Relaxed structures: Pt3Al

Superlattices of Pt3Al and Pt3Ga were built with (111) interfaces. Each has n planes of Al and then n of Ga, and n was varied. Each stands free: its atoms and lattice relaxed, so the two kinds of layer share one in-plane lattice. The two pure crystals are given unstrained, in the same structure.

Pt6AlGa (Fm-3m), 1 + 1 superlattice, unstable to distortion according to a learned potential, relaxed in PBEsol (VASP):
{"group": "Fm-3m", "cell": {"a": 7.763}, "sites": [["Al", "4b", 0, 0, 0.5], ["Ga", "4a", 0, 0, 0], ["Pt", "24d", 0, 0.25, 0.25]]}

Pt6AlGa (R-3m), 2 + 2 superlattice, unstable to distortion according to a learned potential, relaxed in PBEsol (VASP):
{"group": "R-3m", "cell": {"a": 5.489, "c": 26.886}, "sites": [["Al", "6c", 0, 0, 0.3749], ["Ga", "6c", 0, 0, 0.1252], ["Pt", "18h", 0.0012, 0.5006, 0.3745], ["Pt", "18h", 0.0013, 0.5006, 0.1244]]}

Pt3Ga (Pm-3m), unstable to distortion according to a learned potential, relaxed in r2SCAN (VASP):
{"group": "Pm-3m", "cell": {"a": 3.911}, "sites": [["Ga", "1a", 0, 0, 0], ["Pt", "3c", 0, 0.5, 0.5]]}
